Relaxed structures: Al4Ta2C5

One point defect at a time was put into Al4Ta2C5: C vacancy (next to 4 Al); C vacancy (next to 3 Al and 3 Ta); Al vacancy (4-fold site). The perfect cell has 33 atoms. Its lattice was held, and the atoms relaxed.

Al4Ta2C5 (C2/m), relaxed in r2SCAN:
{"group": "C2/m", "cell": {"a": 5.65, "b": 3.262, "c": 13.514, "beta": 98.01}, "sites": [["Al", "4i", 0.0873, 0, 0.2619], ["Al", "4i", 0.1897, 0, 0.5692], ["C", "2a", 0, 0, 0], ["C", "4i", 0.1351, 0, 0.4052], ["C", "4i", 0.2309, 0.5, 0.1929], ["Ta", "4i", 0.1368, 0.5, 0.9106]]}

Al4Ta2C5 (C2/m), relaxed in PBEsol:
{"group": "C2/m", "cell": {"a": 5.639, "b": 3.256, "c": 13.486, "beta": 98.01}, "sites": [["Al", "4i", 0.0869, 0, 0.2609], ["Al", "4i", 0.1899, 0, 0.5697], ["C", "2a", 0, 0, 0], ["C", "4i", 0.135, 0, 0.4049], ["C", "4i", 0.2305, 0.5, 0.1917], ["Ta", "4i", 0.1369, 0.5, 0.911]]}

A neutral C vacancy (next to 4 Al) in Al4Ta2C5 (C2/m), 33-atom cell, relaxed in r2SCAN:
32
Lattice="-4.8934 -2.8252 0 0 -5.6505 0 0 -1.8835 13.3817" pbc="T T T"
Ta -4.889 -6.594 1.137
Ta -1.631 -6.588 1.131
Ta -3.267 -3.769 1.137
C -3.257 -7.536 2.618
C -1.631 -4.704 2.618
C -0.006 -1.886 2.618
Al -1.631 -2.825 3.351
Al -3.262 -5.651 3.454
Al -0.001 -5.651 3.454
C -3.262 -5.65 5.427
C 0 -5.65 5.427
Al -3.197 -7.572 5.817
Al -1.631 -4.633 5.817
Al -0.065 -1.921 5.817
Al -3.262 -5.65 7.622
Al 0 -5.65 7.622
C -3.259 -7.536 7.923
C -1.631 -4.705 7.923
C -0.003 -1.885 7.923
Al -1.631 -2.825 8.071
Al -3.311 -7.506 9.92
Al -1.631 -4.765 9.92
Al -4.844 -4.68 9.92
C -1.631 -2.825 10.639
C -3.262 -5.65 10.744
C 0 -5.65 10.744
Ta -4.892 -6.592 12.196
Ta -1.631 -6.594 12.196
Ta -3.264 -3.766 12.196
C -3.266 -7.532 13.355
C -4.89 -4.706 13.355
C -1.631 -4.714 13.36

A neutral C vacancy (next to 4 Al) in Al4Ta2C5 (C2/m), 33-atom cell, relaxed in PBEsol:
32
Lattice="-4.8835 -2.8195 0 0 -5.639 0 0 -1.8797 13.3547" pbc="T T T"
Ta -4.88 -6.581 1.134
Ta -1.628 -6.575 1.13
Ta -3.259 -3.761 1.134
C -3.25 -7.521 2.59
C -1.628 -4.695 2.589
C -0.006 -1.882 2.59
Al -1.628 -2.82 3.344
Al -3.256 -5.639 3.437
Al 0 -5.639 3.437
C -3.256 -5.639 5.411
C 0 -5.639 5.411
Al -3.17 -7.568 5.797
Al -1.628 -4.6 5.797
Al -0.086 -1.929 5.797
Al -3.256 -5.639 7.604
Al 0 -5.639 7.604
C -3.253 -7.52 7.912
C -1.628 -4.696 7.912
C -0.003 -1.881 7.913
Al -1.628 -2.819 8.067
Al -3.308 -7.488 9.909
Al -1.628 -4.76 9.908
Al -4.831 -4.669 9.909
C -1.628 -2.819 10.641
C -3.256 -5.639 10.747
C 0 -5.639 10.747
Ta -1.628 -6.582 12.171
Ta -3.254 -3.758 12.172
Ta -0.002 -3.758 12.172
C -3.26 -7.516 13.328
C -4.88 -4.697 13.328
C -1.628 -4.704 13.334

A neutral C vacancy (next to 3 Al and 3 Ta) in Al4Ta2C5 (C2/m), 33-atom cell, relaxed in r2SCAN:
32
Lattice="-4.8934 -2.8252 0 0 -5.6505 0 0 -1.8835 13.3817" pbc="T T T"
Ta -1.631 -6.592 1.162
Ta -3.262 -3.767 1.202
Ta 0 -3.767 1.202
C -3.257 -7.53 2.587
C -1.631 -4.717 2.587
C -0.005 -1.879 2.587
Al -3.256 -5.654 3.494
Al -0.006 -5.654 3.494
Al -1.631 -2.818 3.489
C -3.262 -5.651 5.431
C 0 -5.651 5.431
C -1.631 -2.825 5.421
Al -3.257 -7.538 5.743
Al -1.631 -4.702 5.743
Al -0.006 -1.887 5.743
Al -3.262 -5.651 7.592
Al 0 -5.651 7.592
Al -1.631 -2.825 7.63
C -3.262 -7.534 7.975
C -1.631 -4.708 7.975
C -0.001 -1.884 7.975
Al -3.376 -7.468 9.879
Al -1.631 -4.839 9.879
Al -4.78 -4.643 9.879
C -3.262 -5.65 10.797
C 0 -5.65 10.797
Ta -4.83 -6.629 12.221
Ta -1.631 -6.519 12.221
Ta -3.326 -3.804 12.221
C -3.251 -7.54 13.368
C -1.631 -4.696 13.368
C -0.011 -1.89 13.368

A neutral C vacancy (next to 3 Al and 3 Ta) in Al4Ta2C5 (C2/m), 33-atom cell, relaxed in PBEsol:
32
Lattice="-4.8835 -2.8195 0 0 -5.639 0 0 -1.8797 13.3547" pbc="T T T"
Ta -1.628 -6.579 1.155
Ta -3.256 -3.759 1.198
Ta 0 -3.759 1.198
C -3.251 -7.514 2.564
C -1.628 -4.708 2.564
C -0.005 -1.875 2.564
Al -3.25 -5.643 3.476
Al -0.006 -5.643 3.476
Al -1.628 -2.812 3.471
C -3.256 -5.639 5.415
C 0 -5.639 5.415
C -1.628 -2.82 5.406
Al -3.251 -7.521 5.726
Al -1.628 -4.694 5.726
Al -0.004 -1.882 5.726
Al -3.256 -5.639 7.588
Al 0 -5.639 7.588
Al -1.628 -2.82 7.613
C -3.254 -7.52 7.964
C -1.628 -4.697 7.963
C -0.002 -1.881 7.964
Al -3.352 -7.463 9.874
Al -1.628 -4.811 9.874
Al -4.787 -4.643 9.874
C -3.256 -5.639 10.796
C 0 -5.639 10.796
Ta -4.817 -6.618 12.199
Ta -1.628 -6.501 12.199
Ta -3.322 -3.798 12.199
C -3.244 -7.526 13.339
C -1.628 -4.685 13.339
C -0.012 -1.887 13.339

A neutral Al vacancy (4-fold site) in Al4Ta2C5 (C2/m), 33-atom cell, relaxed in r2SCAN:
32
Lattice="-4.8934 -2.8252 0 0 -5.6505 0 0 -1.8835 13.3817" pbc="T T T"
C -3.262 -5.648 0.019
C 0 -5.648 0.019
C -1.631 -2.825 0.036
Ta -1.631 -6.672 1.297
Ta -3.19 -3.721 1.31
Ta -0.072 -3.721 1.31
C -3.339 -7.489 2.508
C -1.631 -4.791 2.507
C -4.817 -4.664 2.508
Al -3.258 -5.648 3.474
Al -0.004 -5.648 3.474
C -3.262 -5.651 5.401
C 0 -5.651 5.401
Al -3.234 -7.551 5.639
C -1.631 -2.826 5.559
Al -0.028 -1.901 5.639
Al -1.631 -4.679 5.662
Al -4.89 -8.48 7.562
Al -3.265 -5.655 7.562
Al -1.631 -2.826 7.6
C -3.274 -7.53 7.99
C -4.882 -4.705 7.99
C -1.631 -4.726 7.979
Al -3.265 -7.533 9.895
Al -4.891 -4.708 9.895
Al -1.631 -4.714 9.881
C -3.258 -5.648 10.844
C -0.004 -5.648 10.844
C -1.631 -2.831 10.838
Ta -1.631 -6.573 12.198
Ta -3.252 -3.775 12.197
Ta -0.01 -3.775 12.197

A neutral Al vacancy (4-fold site) in Al4Ta2C5 (C2/m), 33-atom cell, relaxed in PBEsol:
32
Lattice="-4.8835 -2.8195 0 0 -5.639 0 0 -1.8797 13.3547" pbc="T T T"
C -3.256 -5.637 0.03
C 0 -5.637 0.03
C -1.628 -2.819 0.041
Ta -1.628 -6.658 1.286
Ta -3.185 -3.716 1.295
Ta -0.07 -3.716 1.295
C -3.318 -7.481 2.504
C -1.628 -4.766 2.502
C -4.821 -4.662 2.504
Al -3.252 -5.636 3.447
Al -0.004 -5.636 3.447
C -3.256 -5.64 5.383
C 0 -5.64 5.383
C -1.628 -2.822 5.535
Al -3.226 -7.537 5.594
Al -1.628 -4.669 5.619
Al -0.03 -1.898 5.593
Al -4.88 -8.463 7.539
Al -3.259 -5.643 7.539
Al -1.628 -2.82 7.576
C -3.267 -7.515 7.982
C -4.872 -4.695 7.982
C -1.628 -4.716 7.97
Al -3.259 -7.517 9.894
Al -4.88 -4.697 9.894
Al -1.628 -4.705 9.882
C -3.252 -5.636 10.846
C -0.004 -5.636 10.846
C -1.628 -2.824 10.839
Ta -1.628 -6.564 12.187
Ta -3.247 -3.765 12.187
Ta -0.009 -3.765 12.187
